Relaxed structures: ZnP2

Shear strain was applied to ZnP2 between [001] and [100]. The strain is the decrease of the right angle between them, in hundredths of a radian. Only the atoms relaxed in the strained cells.

ZnP2 (P43212), relaxed in LDA (CP2K):
{"group": "P4_32_12", "cell": {"a": 4.991, "c": 18.231}, "sites": [["P", "8b", 0.0058, 0.0197, 0.3741], ["P", "8b", 0.1795, 0.6967, 0.4415], ["Zn", "8b", 0.136, 0.3458, 0.1995]]}

ZnP2 (P43212), +1.5% shear strain between [001] and [100], relaxed in r2SCAN (our DFT code):
{"group": "P2_1", "cell": {"a": 5.059, "b": 5.059, "c": 18.436, "beta": 90.86}, "sites": [["P", "2a", 0.0514, 0.8198, 0.6843], ["P", "2a", 0.0676, 0.196, 0.9343], ["P", "2a", 0.232, 0.508, 0.749], ["P", "2a", 0.2412, 0.5188, 0.0009], ["P", "2a", 0.2587, 0.4829, 0.5011], ["P", "2a", 0.2679, 0.4905, 0.249], ["P", "2a", 0.4291, 0.8023, 0.4338], ["P", "2a", 0.4452, 0.1814, 0.1838], ["Zn", "2a", 0.0943, 0.1371, 0.4261], ["Zn", "2a", 0.1111, 0.8462, 0.1762], ["Zn", "2a", 0.3859, 0.1548, 0.6756], ["Zn", "2a", 0.4028, 0.8622, 0.9257]]}

ZnP2 (P43212), +1.5% shear strain between [001] and [100], relaxed in PBEsol (our DFT code):
{"group": "P2_1", "cell": {"a": 5.027, "b": 5.027, "c": 18.358, "beta": 90.86}, "sites": [["P", "2a", 0.0513, 0.8209, 0.6839], ["P", "2a", 0.0684, 0.196, 0.934], ["P", "2a", 0.2306, 0.5059, 0.7491], ["P", "2a", 0.2436, 0.5201, 0.0008], ["P", "2a", 0.2564, 0.4811, 0.501], ["P", "2a", 0.2695, 0.493, 0.2491], ["P", "2a", 0.4282, 0.8018, 0.4334], ["P", "2a", 0.4452, 0.1808, 0.1834], ["Zn", "2a", 0.0944, 0.1354, 0.4258], ["Zn", "2a", 0.1123, 0.8467, 0.1759], ["Zn", "2a", 0.3845, 0.1548, 0.6752], ["Zn", "2a", 0.4024, 0.8634, 0.9253]]}

ZnP2 (P43212), +3% shear strain between [001] and [100], relaxed in r2SCAN (our DFT code):
{"group": "P2_1", "cell": {"a": 5.059, "b": 5.059, "c": 18.438, "beta": 91.72}, "sites": [["P", "2a", 0.0497, 0.8202, 0.6846], ["P", "2a", 0.066, 0.1952, 0.9345], ["P", "2a", 0.2322, 0.5072, 0.7489], ["P", "2a", 0.2409, 0.5195, 0.0008], ["P", "2a", 0.2586, 0.484, 0.5012], ["P", "2a", 0.2677, 0.4897, 0.2491], ["P", "2a", 0.4276, 0.8013, 0.4334], ["P", "2a", 0.4435, 0.1822, 0.1835], ["Zn", "2a", 0.093, 0.1369, 0.4264], ["Zn", "2a", 0.1096, 0.8468, 0.1766], ["Zn", "2a", 0.3844, 0.1552, 0.6753], ["Zn", "2a", 0.4014, 0.8619, 0.9254]]}

ZnP2 (P43212), +3% shear strain between [001] and [100], relaxed in PBEsol (our DFT code):
{"group": "P2_1", "cell": {"a": 5.027, "b": 5.027, "c": 18.36, "beta": 91.72}, "sites": [["P", "2a", 0.0497, 0.8217, 0.6843], ["P", "2a", 0.0665, 0.1946, 0.9342], ["P", "2a", 0.2309, 0.5049, 0.749], ["P", "2a", 0.2435, 0.5203, 0.0008], ["P", "2a", 0.2563, 0.4821, 0.5011], ["P", "2a", 0.2691, 0.4928, 0.2491], ["P", "2a", 0.4264, 0.8011, 0.433], ["P", "2a", 0.4433, 0.1819, 0.1832], ["Zn", "2a", 0.0927, 0.1352, 0.4259], ["Zn", "2a", 0.1105, 0.8477, 0.1762], ["Zn", "2a", 0.383, 0.1553, 0.6748], ["Zn", "2a", 0.4006, 0.8624, 0.925]]}

ZnP2 (P43212), +4.5% shear strain between [001] and [100], relaxed in r2SCAN (our DFT code):
{"group": "P2_1", "cell": {"a": 5.06, "b": 5.059, "c": 18.44, "beta": 92.58}, "sites": [["P", "2a", 0.0479, 0.8211, 0.6848], ["P", "2a", 0.0644, 0.1943, 0.9349], ["P", "2a", 0.2319, 0.5066, 0.749], ["P", "2a", 0.2409, 0.5205, 0.0008], ["P", "2a", 0.2587, 0.4846, 0.5013], ["P", "2a", 0.2681, 0.4889, 0.249], ["P", "2a", 0.4258, 0.8004, 0.4332], ["P", "2a", 0.4418, 0.1826, 0.1832], ["Zn", "2a", 0.0914, 0.1364, 0.4266], ["Zn", "2a", 0.1084, 0.8471, 0.1768], ["Zn", "2a", 0.3828, 0.1558, 0.675], ["Zn", "2a", 0.3998, 0.8616, 0.9252]]}

ZnP2 (P43212), +4.5% shear strain between [001] and [100], relaxed in PBEsol (our DFT code):
{"group": "P2_1", "cell": {"a": 5.028, "b": 5.027, "c": 18.362, "beta": 92.58}, "sites": [["P", "2a", 0.0476, 0.8226, 0.6844], ["P", "2a", 0.065, 0.1941, 0.9345], ["P", "2a", 0.2304, 0.5048, 0.749], ["P", "2a", 0.2434, 0.5215, 0.0008], ["P", "2a", 0.2565, 0.4824, 0.5012], ["P", "2a", 0.2698, 0.4918, 0.2492], ["P", "2a", 0.4247, 0.7996, 0.4328], ["P", "2a", 0.4419, 0.1824, 0.1829], ["Zn", "2a", 0.0912, 0.1342, 0.4263], ["Zn", "2a", 0.1093, 0.8481, 0.1766], ["Zn", "2a", 0.3809, 0.1563, 0.6745], ["Zn", "2a", 0.399, 0.8623, 0.9248]]}

ZnP2 (P43212), +4.5% shear strain between [001] and [100], relaxed in LDA (CP2K):
{"group": "P2_1", "cell": {"a": 4.993, "b": 4.991, "c": 18.235, "beta": 92.58}, "sites": [["P", "2a", 0.0485, 0.823, 0.6842], ["P", "2a", 0.0655, 0.1936, 0.9344], ["P", "2a", 0.2311, 0.5043, 0.749], ["P", "2a", 0.2441, 0.5213, 0.0008], ["P", "2a", 0.2559, 0.4823, 0.5011], ["P", "2a", 0.2694, 0.4925, 0.2492], ["P", "2a", 0.4242, 0.8002, 0.4326], ["P", "2a", 0.441, 0.182, 0.1827], ["Zn", "2a", 0.0909, 0.1344, 0.4262], ["Zn", "2a", 0.1083, 0.8482, 0.1766], ["Zn", "2a", 0.3816, 0.1564, 0.6745], ["Zn", "2a", 0.3989, 0.8619, 0.9248]]}
